CuAsCl4 (C2/m)

CuAsCl4 was modelled from CuSbCl4 (C2/m; itself made from NiCl2 by substitution) by replacing Sb by As.

Method
We optimised the atoms and lattice with plane-wave PBE+D3(BJ) in VASP, keeping the symmetry. For comparison we relaxed it with the machine-learned potential PET-OMAD-S+D3(BJ).

Computing times, on virtual CPUs of a shared server
Method | k-points | One run
PBE+D3(BJ) (VASP) | 7×7×4 | 2.5 min on 2 CPUs
PET-OMAD-S+D3(BJ) | n/a | under 1 s on 1 CPU
One run is the wall time to compute the 6-atom cell from scratch, at fixed geometry with those k-points, plus any analysis of its bands, orbitals and charges, which differs between methods.

A machine-learned potential finds that this structure, once disturbed, distorts and gains at least 50 meV per atom. In PBE+D3(BJ), the conduction edge lies off the points of symmetry and was only roughly located, which at times puts the electron mass 10% or more off.

Structure
data_CuAsCl4
_symmetry_space_group_name_H-M 'C2/m'
_symmetry_Int_Tables_number 12
_cell_length_a 11.766
_cell_length_b 3.593
_cell_length_c 6.532
_cell_angle_alpha 90
_cell_angle_beta 96.2
_cell_angle_gamma 90
loop_
_atom_site_label
_atom_site_fract_x
_atom_site_fract_y
_atom_site_fract_z
Cl1 0.6067 0 0.3519
Cl2 0.8696 0 0.1167
Cu1 0 0 0.5
As1 0 0.5 0

Cu has 6 Cl at 2.45 to 2.79 Å; As has 6 Cl at 2.50 to 2.53 Å.

Stability
At 0 K, local-orbital LDA in the program CP2K finds it unstable against strain.

Properties
Property | PBE+D3(BJ) | PET-OMAD-S+D3(BJ)
Band gap (eV) | 0.33 | n/a
Formation energy (eV/atom) | −0.564 | −0.560
Volume per atom (Å³) | 22.88 | 20.76
Harmonic-mean electron mass (m_e) | 0.702 | n/a
Highest TO phonon at Γ (cm⁻¹) | n/a | 285

In PBE+D3(BJ) the gap is nearly direct; the valence edge is mainly Cu d; the conduction edge is mainly As p and Cl p. Local-orbital LDA in the program CP2K disagrees on the formation energy, giving −0.710 eV/atom.